Pb2GaNbO6 (Amm2)

This crystal was modelled from Pb2InNbO6 (Amm2; itself made from PbZrO3 by substitution) by replacing In by Ga.

Method
Structure relaxed by PBEsol in a DFT program. Also run on that structure: the hybrid HSE06. Relaxed separately: the machine-learned potential MACE-MPA-0 and r2SCAN.

Computing times, on virtual CPUs of a shared Intel Xeon (Granite Rapids) server
Method | k-points | One run
PBEsol | 3×6×6 | 55 s on 1 CPU
r2SCAN | 3×6×6 | 47 s on 1 CPU
HSE06 | 2×4×4 | 4.3 min on 1 CPU
MACE-MPA-0 | n/a | under 1 s on 1 CPU
One run is the wall time to compute the 10-atom cell from scratch, at fixed geometry with those k-points, plus any analysis of its bands, orbitals and charges, which differs between methods.

Spin-orbit coupling is left out of the properties listed below, though the crystal holds Pb.

Structure
{"space_group": "Amm2 (No. 38)", "abc_angstrom": [7.919, 5.645, 5.684], "angles": [90, 90, 90], "sites": [["O", "4d", 0, 0.2593, 0.2881], ["O", "4c", 0.253, 0, 0.5439], ["O", "4e", 0.5, 0.2552, 0.2869], ["Nb", "2b", 0.5, 0, 0.5005], ["Ga", "2a", 0, 0, 0.5137], ["Pb", "4c", 0.2194, 0, 0.9809]]}

Nb has 6 O at 1.88 to 2.14 Å; Ga has 6 O at 1.95 to 2.07 Å; Pb has 3 O at 2.46 to 2.50 Å.

Properties
Property | Method and value
Band gap (eV) | PBEsol gives 2.08, HSE06 gives 3.10, r2SCAN gives 2.55
Formation energy (eV/atom) | PBEsol gives −1.915, MACE-MPA-0 gives −1.968, r2SCAN gives −2.056
Volume per atom (Å³) | PBEsol gives 12.70, MACE-MPA-0 gives 13.60, r2SCAN gives 12.87
Bulk modulus (GPa) | PBEsol gives 127, r2SCAN gives 122
Harmonic-mean hole mass (m_e) | PBEsol gives 0.54, r2SCAN gives 0.60
Shear modulus (GPa) | PBEsol gives 45, r2SCAN gives 41

In PBEsol the gap is direct; the valence edge is mainly O p and Pb s; the conduction edge is mainly Nb d.

Stability
At 0 K, PBEsol finds no imaginary vibration at the zone centre, though MACE-MPA-0 finds almost no stiffness against one strain.